Relaxed structures: W

Films of W with (111) faces were cut to different thicknesses. Each has the bulk's composition, and bare surfaces. The in-plane lattice was held at the bulk's, and all atoms relaxed.

The (111) surface of W (Pm-3n), 4.0 Å film, relaxed in PBEsol (GPAW):
11
Lattice="7.1165 0 0 -3.5583 6.1631 0 0 0 15.9075" pbc="T T F"
W 2.96 0.509 6.799
W 5.195 2.309 6.799
W 2.519 3.345 6.799
W 0 4.109 6.914
W 5.407 0 7.954
W 0.855 1.481 7.954
W -2.703 4.683 7.954
W 3.558 2.054 8.994
W -1.039 2.818 9.108
W 1.637 3.854 9.108
W -0.598 5.654 9.108

The (111) surface of W (Pm-3n), 5.5 Å film, relaxed in PBEsol (GPAW):
15
Lattice="7.1165 0 0 -3.5583 6.1631 0 0 0 17.3613" pbc="T T F"
W 2.964 0.402 6.758
W 5.287 2.366 6.758
W 2.424 3.395 6.758
W 0 4.109 7.287
W 5.399 0.02 7.884
W 0.876 1.478 7.884
W 4.4 4.665 7.884
W 3.558 2.054 8.681
W -0.876 2.631 9.477
W 1.718 4.088 9.477
W -0.841 5.607 9.477
W 0 0 10.074
W 4.692 0.713 10.603
W 1.83 1.743 10.603
W 4.153 3.707 10.603

The (111) surface of W (Pm-3n), 6.9 Å film, relaxed in PBEsol (GPAW):
19
Lattice="7.1165 0 0 -3.5583 6.1631 0 0 0 18.815" pbc="T T F"
W 3 0.468 6.751
W 5.212 2.364 6.751
W 2.463 3.331 6.751
W 0 4.109 7.222
W 5.382 0.042 7.923
W 0.904 1.481 7.923
W 4.389 4.64 7.923
W 3.558 2.054 8.779
W -0.872 2.599 9.408
W 1.743 4.109 9.408
W -0.872 5.618 9.408
W 0 0 10.036
W 4.462 0.573 10.892
W 1.823 2.012 10.892
W 4.389 3.578 10.892
W 0 4.109 11.593
W -0.559 1.587 12.064
W 2.463 4.886 12.064
W -1.905 5.853 12.064

The (111) surface of W (Pm-3n), 8.4 Å film, relaxed in PBEsol (GPAW):
23
Lattice="7.1165 0 0 -3.5583 6.1631 0 0 0 20.2688" pbc="T T F"
W 3 0.454 6.735
W 5.223 2.371 6.735
W 2.452 3.338 6.735
W 0 4.109 7.246
W 5.387 0.07 7.921
W 0.926 1.463 7.921
W 4.363 4.63 7.921
W 3.558 2.054 8.752
W -0.847 2.56 9.417
W 1.765 4.149 9.417
W -0.918 5.617 9.417
W 0 0 10.134
W 4.476 0.546 10.852
W 1.793 2.014 10.852
W 4.406 3.603 10.852
W 0 4.109 11.516
W -0.804 1.533 12.348
W 2.633 4.7 12.348
W -1.828 6.093 12.348
W 3.558 2.054 13.023
W 1.107 2.825 13.534
W -1.665 3.792 13.534
W 0.558 5.709 13.534
